Orthorhombic Lu4SeS3 from first principles

Lu4SeS3 was built from Sc4SeS3 (Cmmm) by replacing Sc by Lu.

VASP relaxed the cell in r2SCAN, with PBE PAW potentials (S, Se, Lu), a 500 eV cutoff, Gaussian smearing of 0.1 eV. A copy was also relaxed with PBEsol (GPAW) and the machine-learned potential PET-OMAD-S.

Computing times, on virtual CPUs of a shared AMD EPYC server
Method | k-points | One run
r2SCAN (VASP) | 6×6×10 | not given
r2SCAN (GPAW) | 6×6×10 | 12 min on 8 CPUs
PBEsol (GPAW) | 6×6×10 | 4.5 min on 8 CPUs
PET-OMAD-S | n/a | under 1 s on 1 CPU
One run is the wall time to compute the 8-atom cell from scratch, at fixed geometry with those k-points, plus any analysis of its bands, orbitals and charges, which differs between methods.

The formation energy's elemental references include the S8 molecule. The density of states is a broadened average over interpolated bands, and can be 20% or more from the value at the Fermi level itself.

data_Lu4SeS3
_symmetry_space_group_name_H-M 'Cmmm'
_symmetry_Int_Tables_number 65
_cell_length_a 7.717
_cell_length_b 10.88
_cell_length_c 3.835
_cell_angle_alpha 90
_cell_angle_beta 90
_cell_angle_gamma 90
loop_
_atom_site_label
_atom_site_fract_x
_atom_site_fract_y
_atom_site_fract_z
S1 0 0 0.5
S2 0.25 0.25 0
Lu1 0.2288 0 0
Lu2 0 0.2388 0.5
Se1 0 0.5 0.5

Formation energy (eV/atom): r2SCAN gives −2.006, PBEsol gives −1.871, PET-OMAD-S gives −1.728
Volume per atom (Å³): r2SCAN gives 20.13, PBEsol gives 19.43, PET-OMAD-S gives 19.64
Density of states at E_F (states/eV per atom): r2SCAN gives 0.34, PBEsol gives 0.35

It has no band gap in r2SCAN, and the states at the Fermi level are mainly Lu d.

At 0 K, PET-OMAD-S finds almost no stiffness against one strain.